Relaxed structures: Ti2TaIr

In Ti2TaIr, every Ti atom was replaced by V, Zr or Nb. Each began in the structure of Ti2TaIr, and the atoms and the lattice relaxed within its symmetry.

Ti2TaIr (P42/mmc), relaxed in LDA (VASP):
{"group": "P4_2/mmc", "cell": {"a": 4.932, "c": 5.072}, "sites": [["Ir", "2c", 0, 0.5, 0], ["Ta", "2f", 0.5, 0.5, 0.25], ["Ti", "4j", 0, 0.2503, 0.5]]}

Ti2TaIr (P42/mmc), relaxed in r2SCAN-L (VASP):
{"group": "P4_2/mmc", "cell": {"a": 5.027, "c": 5.132}, "sites": [["Ir", "2c", 0, 0.5, 0], ["Ta", "2f", 0.5, 0.5, 0.25], ["Ti", "4j", 0, 0.2509, 0.5]]}

Ti2TaIr (P42/mmc), relaxed in r2SCAN+rVV10+SOC (our DFT code):
{"group": "P4_2/mmc", "cell": {"a": 4.998, "c": 5.099}, "sites": [["Ir", "2c", 0, 0.5, 0], ["Ta", "2f", 0.5, 0.5, 0.25], ["Ti", "4j", 0, 0.2505, 0.5]]}

Ti2TaIr (P42/mmc), relaxed in HSE06 (our DFT code):
{"group": "P4_2/mmc", "cell": {"a": 5.018, "c": 5.076}, "sites": [["Ir", "2c", 0, 0.5, 0], ["Ta", "2f", 0.5, 0.5, 0.25], ["Ti", "4j", 0, 0.2505, 0.5]]}

Ti2TaIr (P42/mmc), relaxed in HSEsol (our DFT code):
{"group": "P4_2/mmc", "cell": {"a": 4.976, "c": 5.049}, "sites": [["Ir", "2c", 0, 0.5, 0], ["Ta", "2f", 0.5, 0.5, 0.25], ["Ti", "4j", 0, 0.2506, 0.5]]}

V2TaIr (P42/mmc), relaxed in PBEsol (our DFT code):
{"group": "P4_2/mmc", "cell": {"a": 4.826, "c": 4.996}, "sites": [["Ir", "2c", 0, 0.5, 0], ["Ta", "2f", 0.5, 0.5, 0.25], ["V", "4j", 0, 0.2483, 0.5]]}

V2TaIr (P42/mmc), relaxed in LDA (VASP):
{"group": "P4_2/mmc", "cell": {"a": 4.798, "c": 4.973}, "sites": [["Ir", "2c", 0, 0.5, 0], ["Ta", "2f", 0.5, 0.5, 0.25], ["V", "4j", 0, 0.2482, 0.5]]}

V2TaIr (P42/mmc), relaxed in r2SCAN+rVV10+SOC (our DFT code):
{"group": "P4_2/mmc", "cell": {"a": 4.84, "c": 5.005}, "sites": [["Ir", "2c", 0, 0.5, 0], ["Ta", "2f", 0.5, 0.5, 0.25], ["V", "4j", 0, 0.248, 0.5]]}

V2TaIr (P42/mmc), relaxed in HSE06 (our DFT code):
{"group": "P4_2/mmc", "cell": {"a": 4.836, "c": 5.003}, "sites": [["Ir", "2c", 0, 0.5, 0], ["Ta", "2f", 0.5, 0.5, 0.25], ["V", "4j", 0, 0.2486, 0.5]]}

V2TaIr (P42/mmc), relaxed in HSEsol (our DFT code):
{"group": "P4_2/mmc", "cell": {"a": 4.803, "c": 4.968}, "sites": [["Ir", "2c", 0, 0.5, 0], ["Ta", "2f", 0.5, 0.5, 0.25], ["V", "4j", 0, 0.2484, 0.5]]}

Zr2TaIr (P42/mmc), relaxed in PBEsol (our DFT code):
{"group": "P4_2/mmc", "cell": {"a": 5.265, "c": 5.251}, "sites": [["Ir", "2c", 0, 0.5, 0], ["Ta", "2f", 0.5, 0.5, 0.25], ["Zr", "4j", 0, 0.254, 0.5]]}

Zr2TaIr (P42/mmc), relaxed in LDA (VASP):
{"group": "P4_2/mmc", "cell": {"a": 5.234, "c": 5.221}, "sites": [["Ir", "2c", 0, 0.5, 0], ["Ta", "2f", 0.5, 0.5, 0.25], ["Zr", "4j", 0, 0.254, 0.5]]}

Zr2TaIr (P42/mmc), relaxed in r2SCAN+rVV10+SOC (our DFT code):
{"group": "P4_2/mmc", "cell": {"a": 5.293, "c": 5.276}, "sites": [["Ir", "2c", 0, 0.5, 0], ["Ta", "2f", 0.5, 0.5, 0.25], ["Zr", "4j", 0, 0.2543, 0.5]]}

Zr2TaIr (P42/mmc), relaxed in HSE06 (our DFT code):
{"group": "P4_2/mmc", "cell": {"a": 5.306, "c": 5.268}, "sites": [["Ir", "2c", 0, 0.5, 0], ["Ta", "2f", 0.5, 0.5, 0.25], ["Zr", "4j", 0, 0.2544, 0.5]]}

Zr2TaIr (P42/mmc), relaxed in HSEsol (our DFT code):
{"group": "P4_2/mmc", "cell": {"a": 5.264, "c": 5.238}, "sites": [["Ir", "2c", 0, 0.5, 0], ["Ta", "2f", 0.5, 0.5, 0.25], ["Zr", "4j", 0, 0.2543, 0.5]]}

Nb2TaIr (P42/mmc), relaxed in LDA (VASP):
{"group": "P4_2/mmc", "cell": {"a": 5.088, "c": 5.125}, "sites": [["Ir", "2c", 0, 0.5, 0], ["Nb", "4j", 0, 0.2509, 0.5], ["Ta", "2f", 0.5, 0.5, 0.25]]}

Nb2TaIr (P42/mmc), relaxed in r2SCAN-L (VASP):
{"group": "P4_2/mmc", "cell": {"a": 5.142, "c": 5.198}, "sites": [["Ir", "2c", 0, 0.5, 0], ["Nb", "4j", 0, 0.2508, 0.5], ["Ta", "2f", 0.5, 0.5, 0.25]]}

Nb2TaIr (P42/mmc), relaxed in r2SCAN+rVV10+SOC (our DFT code):
{"group": "P4_2/mmc", "cell": {"a": 5.112, "c": 5.172}, "sites": [["Ir", "2c", 0, 0.5, 0], ["Nb", "4j", 0, 0.2508, 0.5], ["Ta", "2f", 0.5, 0.5, 0.25]]}

Nb2TaIr (P42/mmc), relaxed in HSE06 (our DFT code):
{"group": "P4_2/mmc", "cell": {"a": 5.111, "c": 5.165}, "sites": [["Ir", "2c", 0, 0.5, 0], ["Nb", "4j", 0, 0.2507, 0.5], ["Ta", "2f", 0.5, 0.5, 0.25]]}

Nb2TaIr (P42/mmc), relaxed in HSEsol (our DFT code):
{"group": "P4_2/mmc", "cell": {"a": 5.08, "c": 5.133}, "sites": [["Ir", "2c", 0, 0.5, 0], ["Nb", "4j", 0, 0.2507, 0.5], ["Ta", "2f", 0.5, 0.5, 0.25]]}

Zr2TaIr (P42/mmc), held on the lattice of Ti2TaIr, relaxed in r2SCAN (our DFT code):
{"group": "P4_2/mmc", "cell": {"a": 5.018, "c": 5.105}, "sites": [["Ir", "2c", 0, 0.5, 0], ["Ta", "2f", 0.5, 0.5, 0.25], ["Zr", "4j", 0, 0.2529, 0.5]]}

Zr2TaIr (P42/mmc), held on the lattice of Ti2TaIr, relaxed in PBEsol (our DFT code):
{"group": "P4_2/mmc", "cell": {"a": 4.972, "c": 5.095}, "sites": [["Ir", "2c", 0, 0.5, 0], ["Ta", "2f", 0.5, 0.5, 0.25], ["Zr", "4j", 0, 0.2524, 0.5]]}

Zr2TaIr (P42/mmc), held on the lattice of Ti2TaIr, relaxed in LDA (VASP):
{"group": "P4_2/mmc", "cell": {"a": 4.932, "c": 5.072}, "sites": [["Ir", "2c", 0, 0.5, 0], ["Ta", "2f", 0.5, 0.5, 0.25], ["Zr", "4j", 0, 0.2523, 0.5]]}

Zr2TaIr (P42/mmc), held on the lattice of Ti2TaIr, relaxed in r2SCAN+rVV10+SOC (our DFT code):
{"group": "P4_2/mmc", "cell": {"a": 4.998, "c": 5.099}, "sites": [["Ir", "2c", 0, 0.5, 0], ["Ta", "2f", 0.5, 0.5, 0.25], ["Zr", "4j", 0, 0.2528, 0.5]]}

Zr2TaIr (P42/mmc), held on the lattice of Ti2TaIr, relaxed in HSE06 (our DFT code):
{"group": "P4_2/mmc", "cell": {"a": 5.018, "c": 5.076}, "sites": [["Ir", "2c", 0, 0.5, 0], ["Ta", "2f", 0.5, 0.5, 0.25], ["Zr", "4j", 0, 0.2525, 0.5]]}

Zr2TaIr (P42/mmc), held on the lattice of Ti2TaIr, relaxed in HSEsol (our DFT code):
{"group": "P4_2/mmc", "cell": {"a": 4.976, "c": 5.049}, "sites": [["Ir", "2c", 0, 0.5, 0], ["Ta", "2f", 0.5, 0.5, 0.25], ["Zr", "4j", 0, 0.2523, 0.5]]}
